Relaxed structures: Li6CdTl5

The amount of Al in Li6CdTl5 was varied, by putting it in place of one Li atom (site 6 of 6) in cells of 48 and 12 atoms. In each cell the atoms and the lattice relaxed.

Li6CdTl5 (P3m1), relaxed in PBE (Quantum ESPRESSO):
{"group": "P3m1", "cell": {"a": 4.888, "c": 12.498}, "sites": [["Cd", "1a", 0, 0, 0.5713], ["Li", "1a", 0, 0, 0.0843], ["Li", "1a", 0, 0, 0.3324], ["Li", "1b", "1/3", "2/3", 0.4958], ["Li", "1b", "1/3", "2/3", 0.753], ["Li", "1c", "2/3", "1/3", 0.168], ["Li", "1c", "2/3", "1/3", 0.9201], ["Tl", "1a", 0, 0, 0.8447], ["Tl", "1b", "1/3", "2/3", 0.2483], ["Tl", "1b", "1/3", "2/3", 0.9997], ["Tl", "1c", "2/3", "1/3", 0.4078], ["Tl", "1c", "2/3", "1/3", 0.6747]]}

Li6CdTl5 (P3m1), relaxed in WC (SIESTA):
{"group": "P3m1", "cell": {"a": 4.824, "c": 12.228}, "sites": [["Cd", "1a", 0, 0, 0.573], ["Li", "1a", 0, 0, 0.0869], ["Li", "1a", 0, 0, 0.3337], ["Li", "1b", "1/3", "2/3", 0.4984], ["Li", "1b", "1/3", "2/3", 0.7508], ["Li", "1c", "2/3", "1/3", 0.1649], ["Li", "1c", "2/3", "1/3", 0.9194], ["Tl", "1a", 0, 0, 0.8448], ["Tl", "1b", "1/3", "2/3", 0.2491], ["Tl", "1b", "1/3", "2/3", 0.9987], ["Tl", "1c", "2/3", "1/3", 0.4073], ["Tl", "1c", "2/3", "1/3", 0.6728]]}

Al substituting for Li (site 6 of 6) in Li6CdTl5 (P3m1), 4.17% Al, relaxed in PBEsol (VASP):
{"group": "P3m1", "cell": {"a": 9.546, "c": 12.312}, "sites": [["Al", "1a", 0, 0, 0.1903], ["Cd", "1c", "2/3", "1/3", 0.5801], ["Cd", "3d", 0.1615, 0.323, 0.572], ["Li", "1a", 0, 0, 0.9416], ["Li", "1b", "1/3", "2/3", 0.5068], ["Li", "1b", "1/3", "2/3", 0.7617], ["Li", "1c", "2/3", "1/3", 0.092], ["Li", "1c", "2/3", "1/3", 0.3375], ["Li", "3d", 0.0064, 0.5032, 0.9131], ["Li", "3d", 0.007, 0.5035, 0.1592], ["Li", "3d", 0.1582, 0.3163, 0.0859], ["Li", "3d", 0.159, 0.3181, 0.3304], ["Li", "3d", 0.3425, 0.1713, 0.7466], ["Li", "3d", 0.3444, 0.1722, 0.4928], ["Tl", "1a", 0, 0, 0.435], ["Tl", "1a", 0, 0, 0.6961], ["Tl", "1b", "1/3", "2/3", 0.0099], ["Tl", "1b", "1/3", "2/3", 0.2552], ["Tl", "1c", "2/3", "1/3", 0.8451], ["Tl", "3d", 0.0068, 0.5034, 0.4027], ["Tl", "3d", 0.0072, 0.5036, 0.6659], ["Tl", "3d", 0.1646, 0.3293, 0.8452], ["Tl", "3d", 0.3417, 0.1708, 0.2427], ["Tl", "3d", 0.3436, 0.1718, 0.993]]}

Al substituting for Li (site 6 of 6) in Li6CdTl5 (P3m1), 4.17% Al, relaxed in WC (SIESTA):
{"group": "P3m1", "cell": {"a": 9.613, "c": 12.37}, "sites": [["Al", "1a", 0, 0, 0.1851], ["Cd", "1c", "2/3", "1/3", 0.577], ["Cd", "3d", 0.1627, 0.3254, 0.5703], ["Li", "1a", 0, 0, 0.939], ["Li", "1b", "1/3", "2/3", 0.5074], ["Li", "1b", "1/3", "2/3", 0.7612], ["Li", "1c", "2/3", "1/3", 0.092], ["Li", "1c", "2/3", "1/3", 0.3387], ["Li", "3d", 0.0056, 0.5028, 0.915], ["Li", "3d", 0.0063, 0.5031, 0.1596], ["Li", "3d", 0.1598, 0.3196, 0.0861], ["Li", "3d", 0.1608, 0.3216, 0.3308], ["Li", "3d", 0.3404, 0.1702, 0.746], ["Li", "3d", 0.3417, 0.1709, 0.4948], ["Tl", "1a", 0, 0, 0.43], ["Tl", "1a", 0, 0, 0.6914], ["Tl", "1b", "1/3", "2/3", 0.008], ["Tl", "1b", "1/3", "2/3", 0.2548], ["Tl", "1c", "2/3", "1/3", 0.8423], ["Tl", "3d", 0.0055, 0.5027, 0.4056], ["Tl", "3d", 0.0066, 0.5033, 0.6689], ["Tl", "3d", 0.1646, 0.3292, 0.8437], ["Tl", "3d", 0.341, 0.1705, 0.2439], ["Tl", "3d", 0.343, 0.1715, 0.9929]]}

Al substituting for Li (site 6 of 6) in Li6CdTl5 (P3m1), 16.7% Al, relaxed in PBEsol (VASP):
12
Lattice="4.7521 0 0 -2.376 -4.1154 0 0 0 -12.4851" pbc="T T T"
Tl 0 0 -12.384
Li 0 -2.744 -11.511
Tl 2.376 -1.372 -10.494
Li 0 0 -9.341
Tl 0 -2.744 -8.482
Cd 2.376 -1.372 -7.146
Li 0 0 -6.234
Tl 0 -2.744 -5.261
Li 2.376 -1.372 -4.137
Tl 0 0 -3.126
Al 0 -2.744 -1.988
Li 2.376 -1.372 -1.047

Al substituting for Li (site 6 of 6) in Li6CdTl5 (P3m1), 16.7% Al, relaxed in PBE (Quantum ESPRESSO):
12
Lattice="4.8405 0 0 -2.4202 -4.192 0 0 0 -12.8327" pbc="T T T"
Tl 0 0 -12.758
Li 0 -2.795 -11.863
Tl 2.42 -1.397 -10.794
Li 0 0 -9.616
Tl 0 -2.795 -8.725
Cd 2.42 -1.397 -7.316
Li 0 0 -6.397
Tl 0 -2.795 -5.38
Li 2.42 -1.397 -4.231
Tl 0 0 -3.215
Al 0 -2.795 -2.016
Li 2.42 -1.397 -1.103

Al substituting for Li (site 6 of 6) in Li6CdTl5 (P3m1), 16.7% Al, relaxed in WC (SIESTA):
12
Lattice="4.7936 0 0 -2.3968 -4.1514 0 0 0 -12.5223" pbc="T T T"
Tl 0 0 -12.403
Li 0 -2.768 -11.55
Tl 2.397 -1.384 -10.524
Li 0 0 -9.356
Tl 0 -2.768 -8.509
Cd 2.397 -1.384 -7.158
Li 0 0 -6.261
Tl 0 -2.768 -5.274
Li 2.397 -1.384 -4.171
Tl 0 0 -3.134
Al 0 -2.768 -2
Li 2.397 -1.384 -1.053
